Relaxed structures: CaYRhPd

One point defect at a time was put into CaYRhPd: Ca vacancy; Pd-on-Ca antisite; Pd vacancy. The perfect cell has 32 atoms. Its lattice was held, and the atoms relaxed.

CaYRhPd (F-43m), relaxed in r2SCAN:
{"group": "F-43m", "cell": {"a": 6.89}, "sites": [["Ca", "4a", 0, 0, 0], ["Pd", "4c", 0.25, 0.25, 0.25], ["Rh", "4d", 0.25, 0.25, 0.75], ["Y", "4b", 0, 0, 0.5]]}

CaYRhPd (F-43m), relaxed in PBEsol:
{"group": "F-43m", "cell": {"a": 6.819}, "sites": [["Ca", "4a", 0, 0, 0], ["Pd", "4c", 0.25, 0.25, 0.25], ["Rh", "4d", 0.25, 0.25, 0.75], ["Y", "4b", 0, 0, 0.5]]}

CaYRhPd (F-43m), relaxed in r2SCAN+D3(BJ):
{"group": "F-43m", "cell": {"a": 6.841}, "sites": [["Ca", "4a", 0, 0, 0], ["Pd", "4c", 0.25, 0.25, 0.25], ["Rh", "4d", 0.25, 0.25, 0.75], ["Y", "4b", 0, 0, 0.5]]}

A neutral Ca vacancy in CaYRhPd (F-43m), 32-atom cell, relaxed in r2SCAN:
{"group": "F-43m", "cell": {"a": 13.78}, "sites": [["Ca", "4b", 0, 0, 0.5], ["Ca", "24g", 0.0006, 0.25, 0.25], ["Pd", "16e", 0.1234, 0.1234, 0.3766], ["Pd", "16e", 0.1261, 0.1261, 0.8739], ["Rh", "16e", 0.1245, 0.1245, 0.6245], ["Rh", "16e", 0.1265, 0.1265, 0.1265], ["Y", "4c", 0.25, 0.25, 0.25], ["Y", "4d", 0.25, 0.25, 0.75], ["Y", "24f", 0, 0, 0.2388]]}

A neutral Ca vacancy in CaYRhPd (F-43m), 32-atom cell, relaxed in PBEsol:
{"group": "F-43m", "cell": {"a": 13.639}, "sites": [["Ca", "4b", 0, 0, 0.5], ["Ca", "24g", 0.0004, 0.25, 0.25], ["Pd", "16e", 0.1236, 0.1236, 0.3764], ["Pd", "16e", 0.1255, 0.1255, 0.8745], ["Rh", "16e", 0.1245, 0.1245, 0.6245], ["Rh", "16e", 0.1262, 0.1262, 0.1262], ["Y", "4c", 0.25, 0.25, 0.25], ["Y", "4d", 0.25, 0.25, 0.75], ["Y", "24f", 0, 0, 0.2397]]}

A neutral Ca vacancy in CaYRhPd (F-43m), 32-atom cell, relaxed in r2SCAN+D3(BJ):
{"group": "F-43m", "cell": {"a": 13.683}, "sites": [["Ca", "4b", 0, 0, 0.5], ["Ca", "24g", 0.0005, 0.25, 0.25], ["Pd", "16e", 0.1234, 0.1234, 0.3766], ["Pd", "16e", 0.1253, 0.1253, 0.8747], ["Rh", "16e", 0.1244, 0.1244, 0.6244], ["Rh", "16e", 0.1258, 0.1258, 0.1258], ["Y", "4c", 0.25, 0.25, 0.25], ["Y", "4d", 0.25, 0.25, 0.75], ["Y", "24f", 0, 0, 0.2395]]}

A neutral Pd-on-Ca antisite in CaYRhPd (F-43m), 32-atom cell, relaxed in r2SCAN:
{"group": "F-43m", "cell": {"a": 13.78}, "sites": [["Ca", "4b", 0, 0, 0.5], ["Ca", "24g", 0.0004, 0.25, 0.25], ["Pd", "4a", 0, 0, 0], ["Pd", "16e", 0.1233, 0.1233, 0.8767], ["Pd", "16e", 0.1245, 0.1245, 0.3755], ["Rh", "16e", 0.1228, 0.1228, 0.1228], ["Rh", "16e", 0.125, 0.125, 0.625], ["Y", "4c", 0.25, 0.25, 0.25], ["Y", "4d", 0.25, 0.25, 0.75], ["Y", "24f", 0, 0, 0.2399]]}

A neutral Pd-on-Ca antisite in CaYRhPd (F-43m), 32-atom cell, relaxed in PBEsol:
{"group": "F-43m", "cell": {"a": 13.639}, "sites": [["Ca", "4b", 0, 0, 0.5], ["Ca", "24g", 0.0002, 0.25, 0.25], ["Pd", "4a", 0, 0, 0], ["Pd", "16e", 0.123, 0.123, 0.877], ["Pd", "16e", 0.1247, 0.1247, 0.3753], ["Rh", "16e", 0.1228, 0.1228, 0.1228], ["Rh", "16e", 0.1251, 0.1251, 0.6251], ["Y", "4c", 0.25, 0.25, 0.25], ["Y", "4d", 0.25, 0.25, 0.75], ["Y", "24f", 0, 0, 0.2406]]}

A neutral Pd-on-Ca antisite in CaYRhPd (F-43m), 32-atom cell, relaxed in r2SCAN+D3(BJ):
{"group": "F-43m", "cell": {"a": 13.683}, "sites": [["Ca", "4b", 0, 0, 0.5], ["Ca", "24g", 0.0004, 0.25, 0.25], ["Pd", "4a", 0, 0, 0], ["Pd", "16e", 0.1235, 0.1235, 0.8765], ["Pd", "16e", 0.1244, 0.1244, 0.3756], ["Rh", "16e", 0.123, 0.123, 0.123], ["Rh", "16e", 0.1249, 0.1249, 0.6249], ["Y", "4c", 0.25, 0.25, 0.25], ["Y", "4d", 0.25, 0.25, 0.75], ["Y", "24f", 0, 0, 0.2403]]}

A neutral Pd vacancy in CaYRhPd (F-43m), 32-atom cell, relaxed in r2SCAN:
{"group": "F-43m", "cell": {"a": 13.78}, "sites": [["Ca", "16e", 0.1224, 0.1224, 0.1224], ["Ca", "16e", 0.1247, 0.1247, 0.6247], ["Pd", "4b", 0, 0, 0.5], ["Pd", "24g", 0.0005, 0.25, 0.25], ["Rh", "4c", 0.25, 0.25, 0.25], ["Rh", "4d", 0.25, 0.25, 0.75], ["Rh", "24f", 0, 0, 0.2516], ["Y", "16e", 0.126, 0.126, 0.874], ["Y", "16e", 0.1263, 0.1263, 0.3737]]}

A neutral Pd vacancy in CaYRhPd (F-43m), 32-atom cell, relaxed in PBEsol:
{"group": "F-43m", "cell": {"a": 13.639}, "sites": [["Ca", "16e", 0.1222, 0.1222, 0.1222], ["Ca", "16e", 0.1248, 0.1248, 0.6248], ["Pd", "4b", 0, 0, 0.5], ["Pd", "24g", 0.0005, 0.25, 0.25], ["Rh", "4c", 0.25, 0.25, 0.25], ["Rh", "4d", 0.25, 0.25, 0.75], ["Rh", "24f", 0, 0, 0.2521], ["Y", "16e", 0.1259, 0.1259, 0.8741], ["Y", "16e", 0.1262, 0.1262, 0.3738]]}

A neutral Pd vacancy in CaYRhPd (F-43m), 32-atom cell, relaxed in r2SCAN+D3(BJ):
{"group": "F-43m", "cell": {"a": 13.683}, "sites": [["Ca", "16e", 0.1224, 0.1224, 0.1224], ["Ca", "16e", 0.125, 0.125, 0.625], ["Pd", "4b", 0, 0, 0.5], ["Pd", "24g", 0.0005, 0.25, 0.25], ["Rh", "4c", 0.25, 0.25, 0.25], ["Rh", "4d", 0.25, 0.25, 0.75], ["Rh", "24f", 0, 0, 0.2516], ["Y", "16e", 0.1254, 0.1254, 0.8746], ["Y", "16e", 0.1262, 0.1262, 0.3738]]}
